Relaxed structures: YPdBi

A uniaxial stress strained YPdBi along [110]. Positive strain is tensile. The atoms and the rest of the lattice relaxed, so that the only stress is the imposed one.

YPdBi (F-43m), +1% uniaxial strain along [110], relaxed in PBE (GPAW):
{"group": "Imm2", "cell": {"a": 4.74, "b": 4.8, "c": 6.7}, "sites": [["Bi", "2a", 0, 0, 0.001], ["Pd", "2b", 0, 0.5, 0.2499], ["Y", "2a", 0, 0, 0.4991]]}

YPdBi (F-43m), +2% uniaxial strain along [110], relaxed in PBE (GPAW):
{"group": "Imm2", "cell": {"a": 4.729, "b": 4.848, "c": 6.68}, "sites": [["Bi", "2a", 0, 0, 0.0017], ["Pd", "2b", 0, 0.5, 0.2499], ["Y", "2a", 0, 0, 0.4983]]}

YPdBi (F-43m), +3% uniaxial strain along [110], relaxed in PBE (GPAW):
{"group": "Imm2", "cell": {"a": 4.719, "b": 4.895, "c": 6.661}, "sites": [["Bi", "2a", 0, 0, 0.9976], ["Pd", "2b", 0, 0.5, 0.7501], ["Y", "2a", 0, 0, 0.5023]]}

YPdBi (F-43m), +3% uniaxial strain along [110], other dimensions held, relaxed in PBE (GPAW):
{"group": "Imm2", "cell": {"a": 4.753, "b": 4.895, "c": 6.721}, "sites": [["Bi", "2a", 0, 0, 0.998], ["Pd", "2b", 0, 0.5, 0.7501], ["Y", "2a", 0, 0, 0.5019]]}
